Crystal record: Ru2Rh2Co5Pt (C2/m)

Ru2Rh2Co5Pt was built from Ru2Ir2Co5Pt (C2/m; itself made from IrCo by substitution) by replacing Ir by Rh.

Method
PBEsol: plane-wave DFT (VASP), gave the structure
MACE-MPA-0: machine-learned potential, relaxed for itself
r2SCAN: meta-GGA DFT (VASP), at the PBEsol geometry

Computing times, on virtual CPUs of a shared Intel Xeon server
Method | k-points | One run
PBEsol (VASP) | 14×14×3 | not given
r2SCAN (VASP) | 14×14×3 | not given
MACE-MPA-0 | n/a | under 1 s on 1 CPU
PBEsol+DMFT (w2dynamics) | 14×14×4 | 21 min on 16 CPUs
One run is the wall time to compute the 10-atom cell from scratch, at fixed geometry with those k-points, plus any analysis of its bands, orbitals and charges, which differs between methods. DMFT's k-points and times are for primitive cells, which can have fewer atoms, and one run covers its bands and all the iterations of its loop.

The density of states is a broadened average over interpolated bands, and can be 20% or more from the value at the Fermi level itself. The spins were started parallel, and another order may lie lower.

Properties
Formation energy (eV/atom): PBEsol gives 0.107, MACE-MPA-0 gives 0.099
Spin moment per atom (μB): PBEsol gives 0.78, r2SCAN gives 1.25
Volume per atom (Å³): PBEsol gives 12.23, MACE-MPA-0 gives 12.96
Bulk modulus (GPa): MACE-MPA-0 gives 235
Density of states within 0.4 eV of E_F (states/eV per atom): PBEsol gives 1.41, r2SCAN gives 1.06

It has no band gap in PBEsol. Dynamical mean-field theory (PBEsol+DMFT in w2dynamics; U = 7.3 eV and J = 0.88 eV on Co d; U = 4.5 eV and J = 0.67 eV on Rh d; U = 4.7 eV and J = 0.62 eV on Ru d) describes the paramagnet at 600 K. Such results depend on U and J. The paramagnet is a Fermi liquid. It has a mass enhancement of 1.9 and unscreened d moments of up to 0.9 μB.

Stability
At 0 K, MACE-MPA-0 finds no imaginary vibration in a supercell of 40 atoms. In PBEsol it is unstable against its elements.

Structure
The crystal is monoclinic, C2/m (No. 12), with a = 8.428 Å, b = 2.606 Å, c = 11.362 Å, β = 101.3°. Its sites are Co 4i (0.100, 0, 0.1939), 2b (0, 1/2, 0), 4i (0.301, 0, 0.6061); Ru 4i (0.799, 0, 0.0986); Rh 4i (0.400, 0, 0.2951); Pt 2c (0, 0, 1/2).